Cs2NaNbOH5 (I4mm)

Cs2NaNbOH5 was derived from Cs2NaNbOF5 (I4mm) by replacing F by H.

How was it computed?
The geometry is from r2SCAN (VASP, 520 eV cutoff) under symmetry constraints. Values from PBEsol (GPAW) and the machine-learned potential SevenNet-0 follow a separate relaxation.

Computing times, on virtual CPUs of a shared Intel Xeon server
Method | k-points | One run
r2SCAN (VASP) | 7×7×7 | not given
PBEsol (GPAW) | 7×7×7 | 3.2 min on 4 CPUs
SevenNet-0 | n/a | under 1 s on 1 CPU
PBEsol+DMFT (w2dynamics) | 8×8×8 | not given
One run is the wall time to compute the 10-atom cell from scratch, at fixed geometry with those k-points, plus any analysis of its bands, orbitals and charges, which differs between methods. DMFT's k-points and times are for primitive cells, which can have fewer atoms, and one run covers its bands and all the iterations of its loop.

The density of states is a broadened average over interpolated bands, and can be 20% or more from the value at the Fermi level itself. A review of the runs doubts the density of states, as the average over energy may be far from the value at the Fermi level itself, and can even change the other way.

Where are the atoms?
The crystal is tetragonal (I4mm). Its primitive cell in JSON:
{"lattice_angstrom": [[0.0, 4.382, -4.5543], [0.0, 4.382, 4.5543], [4.5543, -4.382, 0.0]], "species": ["O", "H", "H", "H", "H", "H", "Na", "Nb", "Cs", "Cs"], "fractional": [[0.0209, 0.0209, 0.0], [0.4718, 0.4718, 0.0], [0.4713, 0.0561, 0.0], [0.4713, 0.4713, 0.4152], [0.0561, 0.4713, 0.0], [0.0561, 0.0561, 0.5848], [0.7515, 0.7515, 0.0], [0.2254, 0.2254, 0.0], [0.4969, 0.9969, 0.5], [0.9969, 0.4969, 0.5]]}

What is known of its stability?
At 0 K, SevenNet-0 finds it unstable, with imaginary vibration in a supercell of 80 atoms (down to 78i cm⁻¹).

What does the calculation predict?
Property | Method and value
Formation energy (eV/atom) | r2SCAN gives −0.605, PBEsol gives −0.530, SevenNet-0 gives −0.495
Volume per atom (Å³) | r2SCAN gives 18.18, PBEsol gives 17.59, SevenNet-0 gives 20.30
Bulk modulus (GPa) | SevenNet-0 gives 12
Density of states at E_F (states/eV per atom) | r2SCAN gives 0.50, PBEsol gives 0.49

It has no band gap in r2SCAN, and the states at the Fermi level are mainly Nb d. The hybrid HSE06 in the program VASP has no result, as it failed a test of convergence. Dynamical mean-field theory (PBEsol+DMFT in w2dynamics; U = 3.1 eV and J = 0.48 eV on Nb d; a static U of 8 eV on O p) describes the paramagnet at 600 K. Such results depend on U and J, and a gap is typically 0.6 eV off. The paramagnet is an insulator, whose states are 96% Nb d just below the gap and 87% just above. It has a gap of about 1.4 eV and unscreened d moments of up to 1.1 μB.